Relaxed structures: LaAlO3

In LaAlO3, a fraction x of the Al atoms was replaced by Ga. Every composition used one cell of 10 atoms with 2 of these sites, and the atoms and the lattice relaxed.

LaAlO3 (R-3c), relaxed in vdW-DF3-opt2 (Quantum ESPRESSO):
{"group": "R-3c", "cell": {"a": 5.385, "c": 13.133}, "sites": [["Al", "6b", 0, 0, 0], ["La", "6a", 0, 0, 0.25], ["O", "18e", 0, 0.4669, 0.25]]}

La2AlGaO6 (R-3), relaxed in HSE06 (our DFT code):
{"group": "R-3", "cell": {"a": 5.442, "c": 13.195}, "sites": [["Al", "3b", 0, 0, 0.5], ["Ga", "3a", 0, 0, 0], ["La", "6c", 0, 0, 0.2502], ["O", "18f", 0.0065, 0.4517, 0.2487]]}

La2AlGaO6 (R-3), relaxed in vdW-DF3-opt2 (Quantum ESPRESSO):
{"group": "R-3", "cell": {"a": 5.468, "c": 13.242}, "sites": [["Al", "3b", 0, 0, 0.5], ["Ga", "3a", 0, 0, 0], ["La", "6c", 0, 0, 0.2501], ["O", "18f", 0.0064, 0.4526, 0.2487]]}

LaGaO3 (R-3c), relaxed in vdW-DF3-opt2 (Quantum ESPRESSO):
{"group": "R-3c", "cell": {"a": 5.553, "c": 13.34}, "sites": [["Ga", "6b", 0, 0, 0], ["La", "6a", 0, 0, 0.25], ["O", "18e", 0, 0.4367, 0.25]]}
